Orthorhombic LiSe2NbO7 from first principles

This crystal was derived from AgSe2NbO7 (Cmcm) by replacing Ag by Li.

Method
The geometry is from r2SCAN+D3(BJ) (VASP, 520 eV cutoff) under symmetry constraints. Single-point runs followed with the hybrid HSE06 (VASP). Values from PBE+D3(BJ) (VASP) follow a separate relaxation.

Computing times, on virtual CPUs of a shared server
Method | k-points | One run
r2SCAN+D3(BJ) (VASP) | 4×4×3 | not given
PBE+D3(BJ) (VASP) | 4×4×3 | not given
r2SCAN (GPAW) | 4×4×3 | 15 min on 8 CPUs
HSE06 (VASP) | 2×2×2 | not given
One run is the wall time to compute the 22-atom cell from scratch, at fixed geometry with those k-points, plus any analysis of its bands, orbitals and charges, which differs between methods.

A machine-learned potential finds that this structure, once disturbed, distorts and gains at least 12 meV per atom.

Properties
Band gap (eV): r2SCAN+D3(BJ) gives 2.75, HSE06 gives 3.53, PBE+D3(BJ) gives 2.47
Formation energy (eV/atom): PBE+D3(BJ) gives −1.608
Volume per atom (Å³): r2SCAN+D3(BJ) gives 13.17, PBE+D3(BJ) gives 13.43
Harmonic-mean hole mass (m_e): r2SCAN+D3(BJ) gives 1.06, PBE+D3(BJ) gives 1.11
Long-wavelength refractive index: PBE+D3(BJ) gives 2.15

In r2SCAN+D3(BJ) the gap is nearly direct; the valence edge is mainly O p; the conduction edge is mainly Nb d.

Stability
At 0 K, PBE+D3(BJ) finds it unstable, with imaginary vibration at the zone centre (down to 127i cm⁻¹).

Structure
data_LiSe2NbO7
_symmetry_space_group_name_H-M 'Cmcm'
_symmetry_Int_Tables_number 63
_cell_length_a 10.857
_cell_length_b 7.405
_cell_length_c 7.206
_cell_angle_alpha 90
_cell_angle_beta 90
_cell_angle_gamma 90
loop_
_atom_site_label
_atom_site_fract_x
_atom_site_fract_y
_atom_site_fract_z
O1 0.1264 0.4839 0.25
O2 0.1295 0.1802 0.0652
O3 0 0.0885 0.75
Se1 0.2033 0.2899 0.25
Nb1 0 0 0
Li1 0 0.5 0